Crystal record: Mn2Ni5P7 (Cmc21)

The starting structure is that of NiP (Cmc21), with the Ni on one of its sites replaced by Mn.

VASP relaxed the atoms and the lattice in PBE, with PBE PAW potentials (P, Mn_pv, Ni_pv), a 520 eV cutoff, Gaussian smearing of 0.1 eV and 5×5×5 k-points along the computed cell's own vectors. The spins are collinear and spin–orbit coupling is left out, so no moment has an orbital part. An atom's moment is the part within a sphere round it, so the atoms' moments needn't add up to the cell's. In a test, a search of spin orders like the one below ended with antiparallel spins for three in four known antiferromagnets, and with parallel ones for seven in eight ferromagnets.

Computing times, on virtual CPUs of a shared Intel Xeon server
Method | k-points | Work | Runs | Total CPU time
PBE (VASP) | 5×5×5 | 1 cell of 28 atoms, relaxed | 6 | 17 h
A total includes any relaxation, mostly from another method's geometry, and further runs for band edges, spin states, other properties or references, whose cells and meshes can differ.

The PBE formation energy is against the pure elements, each relaxed by the same method, and has no fitted corrections. In a test on known compounds, such values lay typically 0.05 eV per atom from measured enthalpies, and over 0.18 in one case of ten. It doesn't show whether the crystal is stable against other compounds.

Property | Method and value
Net spin moment of the 28-atom cell | PBE gives 1.25 μB
Formation energy | PBE gives −0.466 eV/atom
Volume | PBE gives 12.18 Å³ per atom

In PBE the state given has parallel spins, and no gap or one of under 0.1 eV. Its spins started with sizes of 4 μB on Mn and 1.5 μB on Ni. The crystal was first relaxed from a start with parallel spins, and two other patterns of signs were then tried at that geometry. The first state is the one given. The nearest other had no atom with a moment of 0.1 μB or more, with a net moment of 0.00 μB for this cell, and lay within 1 meV per atom of Mn or Ni of it, above or below. So small a difference leaves the true order open. The relaxation kept the symmetry of the atoms and their starting spins. Any distortions of under 0.02 Å were then averaged out.

The crystal is orthorhombic (Cmc21). Its 28-atom cell in JSON:
{"lattice_angstrom": [[0.0, 0.0, -5.0704], [0.0, -5.8285, 0.0], [-11.5426, 2.9142, 0.0]], "species": ["P", "P", "P", "P", "P", "P", "P", "P", "P", "P", "P", "P", "P", "P", "Mn", "Mn", "Mn", "Mn", "Ni", "Ni", "Ni", "Ni", "Ni", "Ni", "Ni", "Ni", "Ni", "Ni"], "fractional": [[0.798, 0.2443, 0.1459], [0.798, 0.0984, 0.8541], [0.298, 0.7557, 0.8541], [0.298, 0.9016, 0.1459], [0.9222, 0.5479, 0.7132], [0.9222, 0.8347, 0.2868], [0.4222, 0.4521, 0.2868], [0.4222, 0.1653, 0.7132], [0.791, 0.386, 0.4186], [0.791, 0.9674, 0.5814], [0.291, 0.614, 0.5814], [0.291, 0.0326, 0.4186], [0.9057, 0.6692, 0.0], [0.4057, 0.3308, 0.0], [0.5942, 0.8036, 0.721], [0.5942, 0.0826, 0.279], [0.0942, 0.1964, 0.279], [0.0942, 0.9174, 0.721], [0.6062, 0.6171, 0.1426], [0.6062, 0.4744, 0.8574], [0.1062, 0.3829, 0.8574], [0.1062, 0.5256, 0.1426], [0.615, 0.3447, 0.5874], [0.615, 0.7573, 0.4126], [0.115, 0.6553, 0.4126], [0.115, 0.2427, 0.5874], [0.1048, 0.0383, 0.0], [0.6048, 0.9617, 0.0]]}

Spin moments in μB, in the same order of atoms:
PBE: −0.01 −0.01 −0.01 −0.01 −0.01 −0.01 −0.01 −0.01 0.00 0.00 0.00 0.00 0.00 0.00 0.35 0.35 0.35 0.35 −0.01 −0.01 −0.01 −0.01 0.01 0.01 0.01 0.01 −0.01 −0.01